Computed properties of Cs2NaVI6 (P-3m1)

The starting structure is a calculated one, made by putting other elements into a structure from the Materials Project or the Crystallography Open Database and relaxing it with the learned potential PET-OMat.

We optimised the atoms and lattice with plane-wave r2SCAN in VASP, keeping the symmetry. We then ran LDA (GPAW) on the result. For comparison we relaxed it with PBEsol (VASP) and the machine-learned potential MACE-MPA-0.

Computing times, on virtual CPUs of a shared Intel Xeon server
Method | k-points | One run
r2SCAN (VASP) | 5×5×5 | not given
r2SCAN (GPAW) | 5×5×5 | 5.8 min on 8 CPUs
PBEsol (VASP) | 5×5×5 | not given
LDA (GPAW) | 5×5×5 | 2.7 min on 6 CPUs
r2SCAN+SOC (VASP) | 5×5×5 | not given
MS0 (VASP) | 5×5×5 | not given
MS2 (GPAW) | 5×5×5 | 6 min on 8 CPUs
HSE06 (VASP) | 3×3×3 | not given
MACE-MPA-0 | n/a | under 1 s on 1 CPU
PBEsol+DMFT (w2dynamics) | 4×6×6 | not given
One run is the wall time to compute the 10-atom cell from scratch, at fixed geometry with those k-points, plus any analysis of its bands, orbitals and charges, which differs between methods. DMFT's k-points and times are for primitive cells, which can have fewer atoms, and one run covers its bands and all the iterations of its loop.

r2SCAN often misses the gap of magnetic compounds like this one. The formation energy's elemental references include the I2 molecule. The density of states is a broadened average over interpolated bands, and can be 20% or more from the value at the Fermi level itself. The spins were started parallel, and another order may lie lower. The k-mesh alone can make changes of about 3% in the density of states, so its trend here is hardly resolved. A review of the runs doubts the band gap and density of states from r2SCAN (VASP), r2SCAN+SOC (VASP) and MS2 (GPAW), as the run may have ended in a false, metastable or unconverged electronic or spin state. A review of the runs doubts the density of states, as the average over energy may be far from the value at the Fermi level itself, and can even change the other way.

Trigonal, P-3m1 (No. 164), with a = 8.227 Å, c = 7.368 Å
Na 1a (0, 0, 0)
V 1b (0, 0, 1/2)
I 6i (0.3237, 0.1618, 0.282)
Cs 2d (1/3, 2/3, 0.281)

Property | Method and value
Formation energy (eV/atom) | r2SCAN gives −1.433, PBEsol gives −1.241, MACE-MPA-0 gives −1.231
Spin moment per atom (μB) | r2SCAN gives 0.20, PBEsol gives 0.20, LDA gives 0.20
Volume per atom (Å³) | r2SCAN gives 43.18, PBEsol gives 41.08, MACE-MPA-0 gives 45.21
Bulk modulus (GPa) | MACE-MPA-0 gives 8
Density of states at E_F (states/eV per atom) | r2SCAN gives 0.55, PBEsol gives 0.70, LDA gives 0.73
Shear modulus (GPa) | MACE-MPA-0 gives 5
Debye temperature from elasticity (K) | MACE-MPA-0 gives 102

It has no band gap in r2SCAN, and the states at the Fermi level are mainly V d. Dynamical mean-field theory (PBEsol+DMFT in w2dynamics; U = 5.8 eV and J = 0.64 eV on V d; a static U of 3 eV on I p) describes the paramagnet at 600 K. Such results depend on U and J, and a gap is typically 0.6 eV off. The paramagnet is an insulator, whose states are 80% V d just below the gap and 88% just above. It has a gap of about 0.5 eV and unscreened d moments of up to 2.2 μB.

At 0 K, local-orbital PBEsol in the program SIESTA finds no imaginary vibration at the zone centre.